Computed properties of ScInAlN3 (P4mm)

The starting structure is that of ScN (Fm-3m), with 1/3 of the Sc replaced by Al and 1/3 of the Sc replaced by In in one ordered arrangement.

PBEsol: plane-wave DFT (VASP), gave the structure
PBE0: hybrid DFT (VASP), at the PBEsol geometry
PET-OMat-S: machine-learned potential, relaxed for itself

Computing times, on virtual CPUs of a shared server
Method | k-points | One run
PBEsol (VASP) | 9×9×2 | 4.7 min on 1 CPU
r2SCAN (VASP) | 9×9×2 | 6.2 min on 4 CPUs
PBE0 (VASP) | 5×5×1 | 4.5 min on 12 CPUs
PET-OMat-S | n/a | under 1 s on 1 CPU
One run is the wall time to compute the 12-atom cell from scratch, at fixed geometry with those k-points, plus any analysis of its bands, orbitals and charges, which differs between methods.

A machine-learned potential finds that this structure, once disturbed, distorts and gains at least 27 meV per atom. The PBE0 k-mesh misses a band edge, which was reached by a step of 0.16 eV along the PBEsol bands.

{"space_group": "P4mm (No. 99)", "abc_angstrom": [3.142, 3.142, 13.231], "angles": [90, 90, 90], "sites": [["N", "1a", 0, 0, 0.1608], ["N", "1b", 0.5, 0.5, 0.3299], ["N", "1a", 0, 0, 0.4881], ["N", "1b", 0.5, 0.5, 0.6732], ["N", "1a", 0, 0, 0.8417], ["N", "1b", 0.5, 0.5, 0.999], ["Al", "1a", 0, 0, 0.9998], ["Al", "1a", 0, 0, 0.332], ["Sc", "1a", 0, 0, 0.6719], ["Sc", "1b", 0.5, 0.5, 0.8413], ["In", "1b", 0.5, 0.5, 0.1648], ["In", "1b", 0.5, 0.5, 0.4978]]}

Sc has 6 N at 2.09 to 2.43 Å; Al has 6 N at 2.07 to 2.26 Å; In has 6 N at 2.19 to 2.32 Å.

Property | PBEsol | PBE0 | PET-OMat-S
Band gap (eV) | 0.00 | 1.46 | n/a
Formation energy (eV/atom) | −0.942 | n/a | −0.818
Volume per atom (Å³) | 10.88 | n/a | 11.20

It has no band gap in PBEsol.

At 0 K, PET-OMat-S finds it unstable, with imaginary vibration at the zone centre (down to 203i cm⁻¹).